Relaxed structures: TiO2

A uniaxial stress strained TiO2 along [110]. Positive strain is tensile. The atoms and the rest of the lattice relaxed, so that the only stress is the imposed one.

TiO2 (I41/amd), -0.5% uniaxial strain along [110], relaxed in PBE (VASP):
{"group": "Fddd", "origin": 2, "cell": {"a": 5.351, "b": 5.388, "c": 9.736}, "sites": [["O", "16g", 0.125, 0.125, 0.3311], ["Ti", "8a", 0.125, 0.125, 0.125]]}

TiO2 (I41/amd), +0.5% uniaxial strain along [110], relaxed in PBE (VASP):
{"group": "Fddd", "origin": 2, "cell": {"a": 5.368, "b": 5.405, "c": 9.69}, "sites": [["O", "16g", 0.125, 0.125, 0.4183], ["Ti", "8b", 0.125, 0.125, 0.625]]}

TiO2 (I41/amd), +1% uniaxial strain along [110], relaxed in PBE (VASP):
{"group": "Fddd", "origin": 2, "cell": {"a": 5.357, "b": 5.432, "c": 9.669}, "sites": [["O", "16g", 0.125, 0.125, 0.418], ["Ti", "8b", 0.125, 0.125, 0.625]]}

TiO2 (I41/amd), +1% uniaxial strain along [110], other dimensions held, relaxed in PBE (VASP):
{"group": "Fddd", "origin": 2, "cell": {"a": 5.378, "b": 5.432, "c": 9.713}, "sites": [["O", "16g", 0.125, 0.125, 0.4186], ["Ti", "8b", 0.125, 0.125, 0.625]]}
